Relaxed structures: In3Ga4SbAs6

In In3Ga4SbAs6, a fraction x of the Ga atoms was replaced by Al. Every composition used one cell of 14 atoms with 4 of these sites, and the atoms and the lattice relaxed.

In3Ga4SbAs6 (Cm), relaxed in N12 (VASP):
{"group": "Cm", "cell": {"a": 18.238, "b": 4.164, "c": 10.186, "beta": 111.93}, "sites": [["As", "2a", 0.0086, 0, 0.7532], ["As", "2a", 0.0806, 0.5, 0.4743], ["As", "2a", 0.1375, 0, 0.1819], ["As", "2a", 0.2053, 0.5, 0.9016], ["As", "2a", 0.2792, 0, 0.6085], ["As", "2a", 0.4364, 0, 0.0185], ["Ga", "2a", 0.0044, 0, 0.9928], ["Ga", "2a", 0.0732, 0.5, 0.7134], ["Ga", "2a", 0.144, 0, 0.4315], ["Ga", "2a", 0.2008, 0.5, 0.1388], ["In", "2a", 0.2827, 0, 0.8668], ["In", "2a", 0.3588, 0.5, 0.5845], ["In", "2a", 0.4389, 0, 0.276], ["Sb", "2a", 0.3497, 0.5, 0.3081]]}

In3Ga4SbAs6 (Cm), relaxed in HSEsol (our DFT code):
{"group": "Cm", "cell": {"a": 18.156, "b": 4.141, "c": 10.132, "beta": 111.94}, "sites": [["As", "2a", 0.0087, 0, 0.7528], ["As", "2a", 0.0806, 0.5, 0.4741], ["As", "2a", 0.1375, 0, 0.182], ["As", "2a", 0.2052, 0.5, 0.9018], ["As", "2a", 0.2792, 0, 0.6087], ["As", "2a", 0.4364, 0, 0.0182], ["Ga", "2a", 0.0043, 0, 0.9926], ["Ga", "2a", 0.0732, 0.5, 0.713], ["Ga", "2a", 0.144, 0, 0.4316], ["Ga", "2a", 0.2009, 0.5, 0.1393], ["In", "2a", 0.2828, 0, 0.8673], ["In", "2a", 0.3589, 0.5, 0.5844], ["In", "2a", 0.4388, 0, 0.2761], ["Sb", "2a", 0.3497, 0.5, 0.308]]}

In3AlGa3SbAs6 (Cm), relaxed in PBEsol (our DFT code):
{"group": "Cm", "cell": {"a": 18.247, "b": 4.173, "c": 10.19, "beta": 111.91}, "sites": [["Al", "2a", 0.0039, 0, 0.9926], ["As", "2a", 0.0094, 0, 0.7534], ["As", "2a", 0.0809, 0.5, 0.474], ["As", "2a", 0.1371, 0, 0.1827], ["As", "2a", 0.2049, 0.5, 0.9022], ["As", "2a", 0.2794, 0, 0.6091], ["As", "2a", 0.4364, 0, 0.0164], ["Ga", "2a", 0.0731, 0.5, 0.7123], ["Ga", "2a", 0.1443, 0, 0.432], ["Ga", "2a", 0.2004, 0.5, 0.1397], ["In", "2a", 0.2824, 0, 0.8676], ["In", "2a", 0.3594, 0.5, 0.585], ["In", "2a", 0.439, 0, 0.2752], ["Sb", "2a", 0.3495, 0.5, 0.3077]]}

In3AlGa3SbAs6 (Cm), relaxed in HSE06 (our DFT code):
{"group": "Cm", "cell": {"a": 18.328, "b": 4.183, "c": 10.229, "beta": 111.95}, "sites": [["Al", "2a", 0.0039, 0, 0.993], ["As", "2a", 0.0088, 0, 0.7539], ["As", "2a", 0.0804, 0.5, 0.4739], ["As", "2a", 0.1371, 0, 0.1819], ["As", "2a", 0.2054, 0.5, 0.9017], ["As", "2a", 0.2795, 0, 0.6087], ["As", "2a", 0.4366, 0, 0.0177], ["Ga", "2a", 0.0731, 0.5, 0.7131], ["Ga", "2a", 0.1442, 0, 0.4319], ["Ga", "2a", 0.2009, 0.5, 0.1393], ["In", "2a", 0.2828, 0, 0.8669], ["In", "2a", 0.3591, 0.5, 0.5843], ["In", "2a", 0.4386, 0, 0.2757], ["Sb", "2a", 0.3498, 0.5, 0.308]]}

In3Al2Ga2SbAs6 (Cm), relaxed in PBEsol (our DFT code) (doubtful: two programs disagree under PBEsol):
{"group": "Cm", "cell": {"a": 18.224, "b": 4.175, "c": 10.194, "beta": 111.86}, "sites": [["Al", "2a", 0.004, 0, 0.9924], ["Al", "2a", 0.1439, 0, 0.432], ["As", "2a", 0.0092, 0, 0.7534], ["As", "2a", 0.0814, 0.5, 0.4747], ["As", "2a", 0.1369, 0, 0.1826], ["As", "2a", 0.2049, 0.5, 0.902], ["As", "2a", 0.2792, 0, 0.6088], ["As", "2a", 0.4366, 0, 0.0169], ["Ga", "2a", 0.073, 0.5, 0.7125], ["Ga", "2a", 0.2003, 0.5, 0.1392], ["In", "2a", 0.2826, 0, 0.8676], ["In", "2a", 0.3592, 0.5, 0.5849], ["In", "2a", 0.4393, 0, 0.2755], ["Sb", "2a", 0.3496, 0.5, 0.3076]]}

In3Al2Ga2SbAs6 (Cm), relaxed in N12 (VASP):
{"group": "Cm", "cell": {"a": 18.18, "b": 4.16, "c": 10.165, "beta": 111.9}, "sites": [["Al", "2a", 0.0041, 0, 0.9928], ["Al", "2a", 0.1436, 0, 0.4316], ["As", "2a", 0.0088, 0, 0.7544], ["As", "2a", 0.0817, 0.5, 0.4747], ["As", "2a", 0.1364, 0, 0.1827], ["As", "2a", 0.2054, 0.5, 0.9023], ["As", "2a", 0.2784, 0, 0.6074], ["As", "2a", 0.4372, 0, 0.0169], ["Ga", "2a", 0.0731, 0.5, 0.7134], ["Ga", "2a", 0.2004, 0.5, 0.1395], ["In", "2a", 0.2828, 0, 0.8667], ["In", "2a", 0.3588, 0.5, 0.5846], ["In", "2a", 0.4395, 0, 0.2753], ["Sb", "2a", 0.3499, 0.5, 0.3079]]}

In3Al2Ga2SbAs6 (Cm), relaxed in HSE06 (our DFT code):
{"group": "Cm", "cell": {"a": 18.302, "b": 4.184, "c": 10.227, "beta": 111.91}, "sites": [["Al", "2a", 0.004, 0, 0.9929], ["Al", "2a", 0.1439, 0, 0.4319], ["As", "2a", 0.0087, 0, 0.7537], ["As", "2a", 0.0811, 0.5, 0.4743], ["As", "2a", 0.1369, 0, 0.1824], ["As", "2a", 0.2053, 0.5, 0.9016], ["As", "2a", 0.279, 0, 0.6081], ["As", "2a", 0.4367, 0, 0.0178], ["Ga", "2a", 0.073, 0.5, 0.713], ["Ga", "2a", 0.2009, 0.5, 0.1392], ["In", "2a", 0.2829, 0, 0.8668], ["In", "2a", 0.3589, 0.5, 0.5843], ["In", "2a", 0.4389, 0, 0.2759], ["Sb", "2a", 0.3499, 0.5, 0.308]]}

In3Al2Ga2SbAs6 (Cm), relaxed in HSEsol (our DFT code):
{"group": "Cm", "cell": {"a": 18.13, "b": 4.147, "c": 10.137, "beta": 111.89}, "sites": [["Al", "2a", 0.0038, 0, 0.9926], ["Al", "2a", 0.144, 0, 0.432], ["As", "2a", 0.0089, 0, 0.7532], ["As", "2a", 0.0811, 0.5, 0.4745], ["As", "2a", 0.1371, 0, 0.1822], ["As", "2a", 0.2051, 0.5, 0.9015], ["As", "2a", 0.2794, 0, 0.6089], ["As", "2a", 0.4364, 0, 0.0176], ["Ga", "2a", 0.0729, 0.5, 0.7126], ["Ga", "2a", 0.2008, 0.5, 0.139], ["In", "2a", 0.2827, 0, 0.8673], ["In", "2a", 0.3591, 0.5, 0.5847], ["In", "2a", 0.439, 0, 0.276], ["Sb", "2a", 0.3498, 0.5, 0.3081]]}

In3Al3GaSbAs6 (Cm), relaxed in PBEsol (our DFT code) (doubtful: two programs disagree under PBEsol):
{"group": "Cm", "cell": {"a": 18.198, "b": 4.179, "c": 10.195, "beta": 111.88}, "sites": [["Al", "2a", 0.0038, 0, 0.9921], ["Al", "2a", 0.0726, 0.5, 0.7123], ["Al", "2a", 0.1438, 0, 0.4313], ["As", "2a", 0.0094, 0, 0.7534], ["As", "2a", 0.0816, 0.5, 0.4748], ["As", "2a", 0.137, 0, 0.1822], ["As", "2a", 0.2048, 0.5, 0.9019], ["As", "2a", 0.2792, 0, 0.6089], ["As", "2a", 0.4366, 0, 0.0173], ["Ga", "2a", 0.2007, 0.5, 0.1395], ["In", "2a", 0.2825, 0, 0.8677], ["In", "2a", 0.3591, 0.5, 0.5849], ["In", "2a", 0.439, 0, 0.2756], ["Sb", "2a", 0.3499, 0.5, 0.3083]]}

In3Al3GaSbAs6 (Cm), relaxed in HSE06 (our DFT code):
{"group": "Cm", "cell": {"a": 18.287, "b": 4.184, "c": 10.228, "beta": 111.94}, "sites": [["Al", "2a", 0.0038, 0, 0.9924], ["Al", "2a", 0.0727, 0.5, 0.713], ["Al", "2a", 0.1438, 0, 0.4316], ["As", "2a", 0.0091, 0, 0.7536], ["As", "2a", 0.0813, 0.5, 0.4751], ["As", "2a", 0.1369, 0, 0.1821], ["As", "2a", 0.2049, 0.5, 0.9011], ["As", "2a", 0.279, 0, 0.6082], ["As", "2a", 0.4366, 0, 0.0179], ["Ga", "2a", 0.201, 0.5, 0.1392], ["In", "2a", 0.2827, 0, 0.8668], ["In", "2a", 0.359, 0.5, 0.5845], ["In", "2a", 0.439, 0, 0.276], ["Sb", "2a", 0.3501, 0.5, 0.3085]]}

In3Al4SbAs6 (Cm), relaxed in PBEsol (our DFT code) (doubtful: two programs disagree under PBEsol):
{"group": "Cm", "cell": {"a": 18.206, "b": 4.178, "c": 10.197, "beta": 111.83}, "sites": [["Al", "2a", 0.0037, 0, 0.9924], ["Al", "2a", 0.0725, 0.5, 0.7123], ["Al", "2a", 0.1439, 0, 0.4317], ["Al", "2a", 0.2, 0.5, 0.1386], ["As", "2a", 0.0094, 0, 0.7537], ["As", "2a", 0.0818, 0.5, 0.4752], ["As", "2a", 0.137, 0, 0.1825], ["As", "2a", 0.2045, 0.5, 0.9014], ["As", "2a", 0.2793, 0, 0.6087], ["As", "2a", 0.4364, 0, 0.0175], ["In", "2a", 0.2825, 0, 0.8671], ["In", "2a", 0.3593, 0.5, 0.5847], ["In", "2a", 0.4396, 0, 0.2764], ["Sb", "2a", 0.35, 0.5, 0.308]]}

In3Al4SbAs6 (Cm), relaxed in N12 (VASP):
{"group": "Cm", "cell": {"a": 18.13, "b": 4.155, "c": 10.147, "beta": 111.86}, "sites": [["Al", "2a", 0.0042, 0, 0.9925], ["Al", "2a", 0.0729, 0.5, 0.713], ["Al", "2a", 0.1438, 0, 0.4318], ["Al", "2a", 0.1997, 0.5, 0.1384], ["As", "2a", 0.0097, 0, 0.754], ["As", "2a", 0.0819, 0.5, 0.4758], ["As", "2a", 0.1371, 0, 0.1827], ["As", "2a", 0.2043, 0.5, 0.902], ["As", "2a", 0.2788, 0, 0.608], ["As", "2a", 0.4372, 0, 0.0174], ["In", "2a", 0.2825, 0, 0.867], ["In", "2a", 0.3591, 0.5, 0.5842], ["In", "2a", 0.4394, 0, 0.2761], ["Sb", "2a", 0.3494, 0.5, 0.3069]]}

In3Al4SbAs6 (Cm), relaxed in HSE06 (our DFT code):
{"group": "Cm", "cell": {"a": 18.284, "b": 4.183, "c": 10.226, "beta": 111.87}, "sites": [["Al", "2a", 0.0038, 0, 0.9928], ["Al", "2a", 0.0727, 0.5, 0.7129], ["Al", "2a", 0.1439, 0, 0.4316], ["Al", "2a", 0.2005, 0.5, 0.1384], ["As", "2a", 0.0091, 0, 0.7538], ["As", "2a", 0.0815, 0.5, 0.4752], ["As", "2a", 0.1373, 0, 0.1822], ["As", "2a", 0.2047, 0.5, 0.9012], ["As", "2a", 0.2791, 0, 0.6081], ["As", "2a", 0.4365, 0, 0.0182], ["In", "2a", 0.2826, 0, 0.8667], ["In", "2a", 0.3591, 0.5, 0.5842], ["In", "2a", 0.4393, 0, 0.2768], ["Sb", "2a", 0.3499, 0.5, 0.308]]}

In3Al4SbAs6 (Cm), relaxed in HSEsol (our DFT code):
{"group": "Cm", "cell": {"a": 18.124, "b": 4.153, "c": 10.146, "beta": 111.86}, "sites": [["Al", "2a", 0.0035, 0, 0.9927], ["Al", "2a", 0.0725, 0.5, 0.7124], ["Al", "2a", 0.144, 0, 0.4316], ["Al", "2a", 0.2004, 0.5, 0.1383], ["As", "2a", 0.009, 0, 0.7536], ["As", "2a", 0.0815, 0.5, 0.4749], ["As", "2a", 0.1372, 0, 0.1821], ["As", "2a", 0.2048, 0.5, 0.9009], ["As", "2a", 0.2795, 0, 0.6087], ["As", "2a", 0.4361, 0, 0.0182], ["In", "2a", 0.2826, 0, 0.8668], ["In", "2a", 0.3592, 0.5, 0.5845], ["In", "2a", 0.4394, 0, 0.2769], ["Sb", "2a", 0.3502, 0.5, 0.3085]]}
